Relaxed structures: NiCoS2

In NiCoS2, every Co atom was replaced by Mg, Fe or Cu. Each began in the structure of NiCoS2, and the atoms and the lattice relaxed within its symmetry.

NiCoS2 (P-4m2), spin-polarized, relaxed in rev-vdW-DF2 (VASP):
{"group": "P-4m2", "cell": {"a": 3.637, "c": 4.794}, "sites": [["Co", "1a", 0, 0, 0], ["Ni", "1b", 0.5, 0.5, 0], ["S", "2g", 0, 0.5, 0.7399]]}

NiCoS2 (started in P-4m2), spin-polarized, relaxed in SCAN+rVV10 (VASP):
{"group": "I-42m", "cell": {"a": 5.105, "c": 9.945}, "sites": [["Co", "2a", 0, 0, 0], ["Co", "2b", 0, 0, 0.5], ["Ni", "4c", 0, 0.5, 0], ["S", "8i", 0.2499, 0.2499, 0.8728]]}

NiCoS2 (P-4m2), spin-polarized, relaxed in LDA (SIESTA):
{"group": "P-4m2", "cell": {"a": 3.574, "c": 4.448}, "sites": [["Co", "1a", 0, 0, 0], ["Ni", "1b", 0.5, 0.5, 0], ["S", "2g", 0, 0.5, 0.7265]]}

NiMgS2 (P-4m2), relaxed in r2SCAN+rVV10 (our DFT code):
{"group": "P-4m2", "cell": {"a": 4.313, "c": 3.958}, "sites": [["Mg", "1a", 0, 0, 0], ["Ni", "1b", 0.5, 0.5, 0], ["S", "2g", 0, 0.5, 0.7742]]}

NiCuS2 (P-4m2), relaxed in rev-vdW-DF2 (VASP):
{"group": "P-4m2", "cell": {"a": 3.77, "c": 4.701}, "sites": [["Cu", "1a", 0, 0, 0], ["Ni", "1b", 0.5, 0.5, 0], ["S", "2g", 0, 0.5, 0.7364]]}

NiCuS2 (P-4m2), relaxed in r2SCAN+rVV10 (our DFT code):
{"group": "P-4m2", "cell": {"a": 3.778, "c": 4.699}, "sites": [["Cu", "1a", 0, 0, 0], ["Ni", "1b", 0.5, 0.5, 0], ["S", "2g", 0, 0.5, 0.745]]}

NiCuS2 (P-4m2), relaxed in SCAN+rVV10 (VASP):
{"group": "P-4m2", "cell": {"a": 3.764, "c": 4.709}, "sites": [["Cu", "1a", 0, 0, 0], ["Ni", "1b", 0.5, 0.5, 0], ["S", "2g", 0, 0.5, 0.7457]]}

NiCuS2 (P-4m2), relaxed in LDA (CP2K):
{"group": "P-4m2", "cell": {"a": 3.659, "c": 4.641}, "sites": [["Cu", "1a", 0, 0, 0], ["Ni", "1b", 0.5, 0.5, 0], ["S", "2g", 0, 0.5, 0.7288]]}
